Cr2NiO3 (P-3m1)

Cr2NiO3 was built from Mn2FeO3 (P-3m1; itself made from MnO by substitution) by replacing Fe by Ni, then replacing Mn by Cr.

How was it computed?
Our DFT code relaxed the cell in PBE, with our DFT code's soft PAW datasets, plane waves to 420 eV, Gaussian smearing of 0.1 eV. That geometry also served for optB88-vdW (VASP). A copy was also relaxed with the machine-learned potential PET-OMat-S and r2SCAN (our DFT code).

Computing times, on virtual CPUs of a shared Intel Xeon (Granite Rapids) server
Method | k-points | One run
PBE (our DFT code) | 11×11×2 | 1.7 min on 1 CPU
optB88-vdW (VASP) | 11×11×2 | not given
r2SCAN (our DFT code) | 11×11×2 | 3.4 min on 1 CPU
HSEsol (our DFT code) | 6×6×1 | 2.3 min on 4 CPUs
PET-OMat-S | n/a | under 1 s on 1 CPU
One run is the wall time to compute the 12-atom cell from scratch, at fixed geometry with those k-points, plus any analysis of its bands, orbitals and charges, which differs between methods.

A machine-learned potential finds that this structure, once disturbed, distorts and gains at least 69 meV per atom. The density of states is a broadened average over interpolated bands, and can be 20% or more from the value at the Fermi level itself. Bulk Cr2NiO3 was computed with one antiparallel order, which can lower its symmetry. At its relaxed geometry under PBE, the parallel order ends about 90 meV per magnetic atom higher, and no other order was tried.

What does the calculation predict?
Formation energy (eV/atom): PBE gives −1.009, r2SCAN gives −1.418
Volume per atom (Å³): PBE gives 9.89, PET-OMat-S gives 10.43, r2SCAN gives 9.74
Density of states within 0.4 eV of E_F (states/eV per atom): PBE gives 0.68, r2SCAN gives 0.68, optB88-vdW gives 0.98

It has no band gap in PBE, and the states at the Fermi level are mainly Cr d and Ni d.

What is known of its stability?
At 0 K, PBE finds it unstable, with imaginary vibration at the zone centre (down to 118i cm⁻¹).

Where are the atoms?
The crystal is trigonal (P-3m1). Its 12-atom cell in POSCAR format:
Cr2NiO3
1.0
1.5417 -2.6704 0
1.5417 2.6704 0
0 0 14.4065
O Cr Ni
6 4 2
Direct
0.3333 0.6667 0.346
0.6667 0.3333 0.154
0 0 0
0.3333 0.6667 0.846
0.6667 0.3333 0.654
0 0 0.5
0.6667 0.3333 0.416
0.3333 0.6667 0.084
0.6667 0.3333 0.916
0.3333 0.6667 0.584
0 0 0.25
0 0 0.75